Relaxed structures: TaSi4C5

Biaxial strain was applied to TaSi4C5 in the (0001) plane. Positive strain is tensile. Indices refer to the conventional cell of the ordered crystal (P3m1). The atoms and the rest of the lattice relaxed, so that the only stress is the imposed one.

TaSi4C5 (P3m1), -1.5% biaxial strain in the (0001) plane, relaxed in r2SCAN (VASP):
{"group": "P3m1", "cell": {"a": 3.091, "c": 13.145}, "sites": [["C", "1a", 0, 0, 0.0696], ["C", "1a", 0, 0, 0.4506], ["C", "1b", "1/3", "2/3", 0.2586], ["C", "1b", "1/3", "2/3", 0.8323], ["C", "1c", "2/3", "1/3", 0.6416], ["Si", "1a", 0, 0, 0.2123], ["Si", "1a", 0, 0, 0.596], ["Si", "1b", "1/3", "2/3", 0.4045], ["Si", "1c", "2/3", "1/3", 0.7877], ["Ta", "1b", "1/3", "2/3", 0.9969]]}

TaSi4C5 (P3m1), -1.5% biaxial strain in the (0001) plane, relaxed in PBEsol (VASP):
{"group": "P3m1", "cell": {"a": 3.088, "c": 13.14}, "sites": [["C", "1a", 0, 0, 0.0691], ["C", "1a", 0, 0, 0.4505], ["C", "1b", "1/3", "2/3", 0.2585], ["C", "1b", "1/3", "2/3", 0.8331], ["C", "1c", "2/3", "1/3", 0.6418], ["Si", "1a", 0, 0, 0.2122], ["Si", "1a", 0, 0, 0.5961], ["Si", "1b", "1/3", "2/3", 0.4045], ["Si", "1c", "2/3", "1/3", 0.7878], ["Ta", "1b", "1/3", "2/3", 0.9966]]}

TaSi4C5 (P3m1), -0.75% biaxial strain in the (0001) plane, relaxed in r2SCAN (VASP):
{"group": "P3m1", "cell": {"a": 3.114, "c": 13.109}, "sites": [["C", "1a", 0, 0, 0.0689], ["C", "1a", 0, 0, 0.4504], ["C", "1b", "1/3", "2/3", 0.2581], ["C", "1b", "1/3", "2/3", 0.8325], ["C", "1c", "2/3", "1/3", 0.6417], ["Si", "1a", 0, 0, 0.212], ["Si", "1a", 0, 0, 0.5963], ["Si", "1b", "1/3", "2/3", 0.4045], ["Si", "1c", "2/3", "1/3", 0.7882], ["Ta", "1b", "1/3", "2/3", 0.9974]]}

TaSi4C5 (P3m1), -0.75% biaxial strain in the (0001) plane, relaxed in PBEsol (VASP):
{"group": "P3m1", "cell": {"a": 3.111, "c": 13.099}, "sites": [["C", "1a", 0, 0, 0.0684], ["C", "1a", 0, 0, 0.4503], ["C", "1b", "1/3", "2/3", 0.2579], ["C", "1b", "1/3", "2/3", 0.8332], ["C", "1c", "2/3", "1/3", 0.6418], ["Si", "1a", 0, 0, 0.212], ["Si", "1a", 0, 0, 0.5964], ["Si", "1b", "1/3", "2/3", 0.4045], ["Si", "1c", "2/3", "1/3", 0.7884], ["Ta", "1b", "1/3", "2/3", 0.9972]]}

TaSi4C5 (P3m1), +0.75% biaxial strain in the (0001) plane, relaxed in r2SCAN (VASP):
{"group": "P3m1", "cell": {"a": 3.161, "c": 13.038}, "sites": [["C", "1a", 0, 0, 0.0676], ["C", "1a", 0, 0, 0.45], ["C", "1b", "1/3", "2/3", 0.2572], ["C", "1b", "1/3", "2/3", 0.8329], ["C", "1c", "2/3", "1/3", 0.6418], ["Si", "1a", 0, 0, 0.2115], ["Si", "1a", 0, 0, 0.5968], ["Si", "1b", "1/3", "2/3", 0.4046], ["Si", "1c", "2/3", "1/3", 0.7892], ["Ta", "1b", "1/3", "2/3", 0.9984]]}

TaSi4C5 (P3m1), +0.75% biaxial strain in the (0001) plane, relaxed in PBEsol (VASP):
{"group": "P3m1", "cell": {"a": 3.158, "c": 13.02}, "sites": [["C", "1a", 0, 0, 0.0671], ["C", "1a", 0, 0, 0.4498], ["C", "1b", "1/3", "2/3", 0.2569], ["C", "1b", "1/3", "2/3", 0.8335], ["C", "1c", "2/3", "1/3", 0.6418], ["Si", "1a", 0, 0, 0.2115], ["Si", "1a", 0, 0, 0.597], ["Si", "1b", "1/3", "2/3", 0.4046], ["Si", "1c", "2/3", "1/3", 0.7894], ["Ta", "1b", "1/3", "2/3", 0.9982]]}

TaSi4C5 (P3m1), +1.5% biaxial strain in the (0001) plane, relaxed in r2SCAN (VASP):
{"group": "P3m1", "cell": {"a": 3.185, "c": 13.003}, "sites": [["C", "1a", 0, 0, 0.0669], ["C", "1a", 0, 0, 0.4499], ["C", "1b", "1/3", "2/3", 0.2568], ["C", "1b", "1/3", "2/3", 0.8331], ["C", "1c", "2/3", "1/3", 0.6419], ["Si", "1a", 0, 0, 0.2112], ["Si", "1a", 0, 0, 0.5971], ["Si", "1b", "1/3", "2/3", 0.4046], ["Si", "1c", "2/3", "1/3", 0.7897], ["Ta", "1b", "1/3", "2/3", 0.9989]]}

TaSi4C5 (P3m1), +1.5% biaxial strain in the (0001) plane, relaxed in PBEsol (VASP):
{"group": "P3m1", "cell": {"a": 3.182, "c": 12.981}, "sites": [["C", "1a", 0, 0, 0.0664], ["C", "1a", 0, 0, 0.4497], ["C", "1b", "1/3", "2/3", 0.2564], ["C", "1b", "1/3", "2/3", 0.8337], ["C", "1c", "2/3", "1/3", 0.6419], ["Si", "1a", 0, 0, 0.2113], ["Si", "1a", 0, 0, 0.5974], ["Si", "1b", "1/3", "2/3", 0.4046], ["Si", "1c", "2/3", "1/3", 0.7899], ["Ta", "1b", "1/3", "2/3", 0.9987]]}

TaSi4C5 (P3m1), +1.5% biaxial strain in the (0001) plane, other dimensions held, relaxed in r2SCAN (VASP):
{"group": "P3m1", "cell": {"a": 3.185, "c": 13.076}, "sites": [["C", "1a", 0, 0, 0.0671], ["C", "1a", 0, 0, 0.45], ["C", "1b", "1/3", "2/3", 0.2569], ["C", "1b", "1/3", "2/3", 0.8332], ["C", "1c", "2/3", "1/3", 0.6419], ["Si", "1a", 0, 0, 0.2112], ["Si", "1a", 0, 0, 0.5969], ["Si", "1b", "1/3", "2/3", 0.4045], ["Si", "1c", "2/3", "1/3", 0.7895], ["Ta", "1b", "1/3", "2/3", 0.9988]]}

TaSi4C5 (P3m1), +1.5% biaxial strain in the (0001) plane, other dimensions held, relaxed in PBEsol (VASP):
{"group": "P3m1", "cell": {"a": 3.182, "c": 13.06}, "sites": [["C", "1a", 0, 0, 0.0666], ["C", "1a", 0, 0, 0.4498], ["C", "1b", "1/3", "2/3", 0.2566], ["C", "1b", "1/3", "2/3", 0.8339], ["C", "1c", "2/3", "1/3", 0.642], ["Si", "1a", 0, 0, 0.2112], ["Si", "1a", 0, 0, 0.5972], ["Si", "1b", "1/3", "2/3", 0.4045], ["Si", "1c", "2/3", "1/3", 0.7897], ["Ta", "1b", "1/3", "2/3", 0.9986]]}
